Relaxed structures: Ti2AgAl3

In Ti2AgAl3, one Ti atom in 8 (site 2 of 2) was replaced by Mn or Hf. All runs used one cell of 24 atoms, in which the atoms and the lattice relaxed.

Ti2AgAl3 (P3m1), relaxed in HSE06:
{"group": "P3m1", "cell": {"a": 2.941, "c": 13.479}, "sites": [["Ag", "1b", "1/3", "2/3", 0.3318], ["Al", "1a", 0, 0, 0.0011], ["Al", "1a", 0, 0, 0.4984], ["Al", "1c", "2/3", "1/3", 0.1677], ["Ti", "1b", "1/3", "2/3", 0.8316], ["Ti", "1c", "2/3", "1/3", 0.6694]]}

Mn substituting for Ti (site 2 of 2) in Ti2AgAl3 (P3m1), 1 in 8, spin-polarized, relaxed in r2SCAN:
{"group": "P3m1", "cell": {"a": 5.822, "c": 13.512}, "sites": [["Ag", "1b", "1/3", "2/3", 0.3312], ["Ag", "3d", 0.3335, 0.1668, 0.3326], ["Al", "1a", 0, 0, 0.1689], ["Al", "1c", "2/3", "1/3", 0.4984], ["Al", "1c", "2/3", "1/3", 0.9983], ["Al", "3d", 0.1653, 0.3306, 0.0021], ["Al", "3d", 0.1666, 0.3333, 0.4993], ["Al", "3d", 0.5001, 0.0002, 0.1679], ["Mn", "1a", 0, 0, 0.6609], ["Ti", "1b", "1/3", "2/3", 0.8368], ["Ti", "3d", 0.0074, 0.5037, 0.6688], ["Ti", "3d", 0.3222, 0.1611, 0.8312]]}

Mn substituting for Ti (site 2 of 2) in Ti2AgAl3 (P3m1), 1 in 8, spin-polarized, relaxed in PBEsol:
{"group": "P3m1", "cell": {"a": 5.78, "c": 13.401}, "sites": [["Ag", "1b", "1/3", "2/3", 0.3341], ["Ag", "3d", 0.3331, 0.1665, 0.3339], ["Al", "1a", 0, 0, 0.1693], ["Al", "1c", "2/3", "1/3", 0.4988], ["Al", "1c", "2/3", "1/3", 0.9949], ["Al", "3d", 0.0001, 0.5, 0.169], ["Al", "3d", 0.1643, 0.3285, 0.5025], ["Al", "3d", 0.1654, 0.3308, 0.0005], ["Mn", "1a", 0, 0, 0.6606], ["Ti", "1b", "1/3", "2/3", 0.837], ["Ti", "3d", 0.0072, 0.5036, 0.6688], ["Ti", "3d", 0.3172, 0.1586, 0.827]]}

Mn substituting for Ti (site 2 of 2) in Ti2AgAl3 (P3m1), 1 in 8, spin-polarized, relaxed in HSE06 (doubtful):
{"group": "P3m1", "cell": {"a": 5.859, "c": 13.556}, "sites": [["Ag", "1b", "1/3", "2/3", 0.33], ["Ag", "3d", 0.3338, 0.1669, 0.3323], ["Al", "1a", 0, 0, 0.1686], ["Al", "1c", "2/3", "1/3", 0.0008], ["Al", "1c", "2/3", "1/3", 0.4981], ["Al", "3d", 0.0003, 0.5002, 0.1677], ["Al", "3d", 0.1654, 0.3307, 0.002], ["Al", "3d", 0.1682, 0.3364, 0.4975], ["Mn", "1a", 0, 0, 0.6628], ["Ti", "1b", "1/3", "2/3", 0.8354], ["Ti", "3d", 0.0075, 0.5038, 0.6684], ["Ti", "3d", 0.3297, 0.1648, 0.8337]]}

Hf substituting for Ti (site 2 of 2) in Ti2AgAl3 (P3m1), 1 in 8, relaxed in r2SCAN:
{"group": "P3m1", "cell": {"a": 5.888, "c": 13.547}, "sites": [["Ag", "1b", "1/3", "2/3", 0.3297], ["Ag", "3d", 0.3336, 0.1668, 0.3307], ["Al", "1a", 0, 0, 0.1683], ["Al", "1c", "2/3", "1/3", 0.0052], ["Al", "1c", "2/3", "1/3", 0.4974], ["Al", "3d", 0.0001, 0.5001, 0.1683], ["Al", "3d", 0.1667, 0.3333, 0.0023], ["Al", "3d", 0.1694, 0.3389, 0.4949], ["Hf", "1a", 0, 0, 0.6686], ["Ti", "1b", "1/3", "2/3", 0.8303], ["Ti", "3d", 0.3422, 0.1711, 0.8362], ["Ti", "3d", 0.5026, 0.0051, 0.6678]]}

Hf substituting for Ti (site 2 of 2) in Ti2AgAl3 (P3m1), 1 in 8, relaxed in PBEsol:
{"group": "P3m1", "cell": {"a": 5.856, "c": 13.481}, "sites": [["Ag", "1b", "1/3", "2/3", 0.3302], ["Ag", "3d", 0.3335, 0.1668, 0.3313], ["Al", "1a", 0, 0, 0.1692], ["Al", "1c", "2/3", "1/3", 0.0047], ["Al", "1c", "2/3", "1/3", 0.4973], ["Al", "3d", 0.0002, 0.5001, 0.1692], ["Al", "3d", 0.1666, 0.3331, 0.0012], ["Al", "3d", 0.1691, 0.3383, 0.4951], ["Hf", "1a", 0, 0, 0.6689], ["Ti", "1b", "1/3", "2/3", 0.8293], ["Ti", "3d", 0.344, 0.172, 0.8358], ["Ti", "3d", 0.503, 0.0059, 0.6675]]}

Hf substituting for Ti (site 2 of 2) in Ti2AgAl3 (P3m1), 1 in 8, relaxed in HSE06:
{"group": "P3m1", "cell": {"a": 5.923, "c": 13.523}, "sites": [["Ag", "1b", "1/3", "2/3", 0.3297], ["Ag", "3d", 0.3334, 0.1667, 0.331], ["Al", "1a", 0, 0, 0.1681], ["Al", "1c", "2/3", "1/3", 0.005], ["Al", "1c", "2/3", "1/3", 0.4978], ["Al", "3d", 0.1662, 0.3324, 0.0016], ["Al", "3d", 0.1703, 0.3407, 0.4953], ["Al", "3d", 0.5001, 0.0002, 0.168], ["Hf", "1a", 0, 0, 0.6696], ["Ti", "1b", "1/3", "2/3", 0.8291], ["Ti", "3d", 0.3446, 0.1723, 0.8351], ["Ti", "3d", 0.5037, 0.0073, 0.6691]]}
